Relaxed structures: MgPbO2

Sheets with different numbers of (001) layers were taken from layered MgPbO2, stacked as in the bulk. Indices refer to the conventional cell of the ordered crystal (P4mm). Each sheet stands free in vacuum, and its atoms and in-plane lattice relaxed.

A sheet of MgPbO2 (P4mm), 1 layer, relaxed in rev-vdW-DF2 (VASP):
4
Lattice="3.9667 0 0 0 3.9667 0 0 0 14.5632" pbc="T T F"
Mg 1.983 1.983 6.481
O 1.983 0 6.845
O 0 1.983 6.845
Pb 0 0 8.062

A sheet of MgPbO2 (P4mm), 2 layers, relaxed in rev-vdW-DF2 (VASP):
8
Lattice="3.9714 0 0 0 3.9714 0 0 0 18.9548" pbc="T T F"
Mg 1.986 1.986 6.372
O 1.986 0 6.74
O 0 1.986 6.74
Pb 0 0 7.959
Mg 1.986 1.986 10.977
O 1.986 0 11.343
O 0 1.986 11.343
Pb 0 0 12.559

A sheet of MgPbO2 (P4mm), 4 layers, relaxed in rev-vdW-DF2 (VASP):
16
Lattice="3.9738 0 0 0 3.9738 0 0 0 27.7379" pbc="T T F"
Mg 1.987 1.987 6.154
O 1.987 0 6.523
O 0 1.987 6.523
Pb 0 0 7.741
Mg 1.987 1.987 10.754
O 1.987 0 11.126
O 0 1.987 11.126
Pb 0 0 12.345
Mg 1.987 1.987 15.359
O 1.987 0 15.732
O 0 1.987 15.732
Pb 0 0 16.951
Mg 1.987 1.987 19.988
O 1.987 0 20.355
O 0 1.987 20.355
Pb 0 0 21.57
